MgY2ScAs (P4/mmm)

MgY2ScAs was built from MgY2ScN (P4/mmm) by replacing N by As.

Structure relaxed by r2SCAN in our DFT code. Relaxed separately: the hybrid HSE06 (our DFT code), PBEsol (our DFT code) and the machine-learned potential SevenNet-0.

Computing times, on virtual CPUs of a shared AMD EPYC server
Method | k-points | One run
r2SCAN (our DFT code) | 8×8×8 | 44 s on 1 CPU
r2SCAN (VASP) | 8×8×8 | not given
PBEsol (our DFT code) | 8×8×8 | 31 s on 1 CPU
r2SCAN (our DFT code, second run) | 8×8×8 | 28 s on 1 CPU
SCAN+rVV10 (VASP) | 8×8×8 | not given
HSE06 (our DFT code) | 7×7×7 | 56 s on 6 CPUs
HISS (our DFT code) | 7×7×7 | 48 s on 6 CPUs
SevenNet-0 | n/a | under 1 s on 1 CPU
One run is the wall time to compute the 5-atom cell from scratch, at fixed geometry with those k-points, plus any analysis of its bands, orbitals and charges, which differs between methods.

A machine-learned potential finds that this structure, once disturbed, distorts and gains at least 58 meV per atom. HSE06 tends to make a metal's bands too wide and its moments too large, so a GGA is often nearer to measurement. The density of states is a broadened average over interpolated bands, and can be 20% or more from the value at the Fermi level itself.

The crystal is tetragonal (P4/mmm). Its primitive cell in extended XYZ format, in Å:
5
Lattice="5.4465 0 0 0 5.4465 0 0 0 5.0517" pbc="T T T"
As 0 0 2.526
Mg 2.723 2.723 0
Sc 0 0 0
Y 0 2.723 2.526
Y 2.723 0 2.526

Formation energy (eV/atom): r2SCAN gives −0.507, HSE06 gives −0.508, PBEsol gives −0.390, SevenNet-0 gives −0.378
Volume per atom (Å³): r2SCAN gives 29.97, HSE06 gives 29.87, PBEsol gives 29.08, SevenNet-0 gives 30.23
Bulk modulus (GPa): HSE06 gives 57, PBEsol gives 57, SevenNet-0 gives 49
Density of states at E_F (states/eV per atom): r2SCAN gives 0.94, HSE06 gives 0.73, PBEsol gives 1.19
Shear modulus (GPa): HSE06 gives 37, PBEsol gives 33, SevenNet-0 gives 17
Debye temperature from elasticity (K): HSE06 gives 340, PBEsol gives 323, SevenNet-0 gives 232

It has no band gap in r2SCAN, and the states at the Fermi level are mainly Y d and Sc d. It has none in HSE06 or HISS either.

At 0 K, r2SCAN finds no imaginary vibration at the zone centre, though SevenNet-0 finds it unstable, with imaginary vibration in a supercell of 40 atoms (down to 44i cm⁻¹).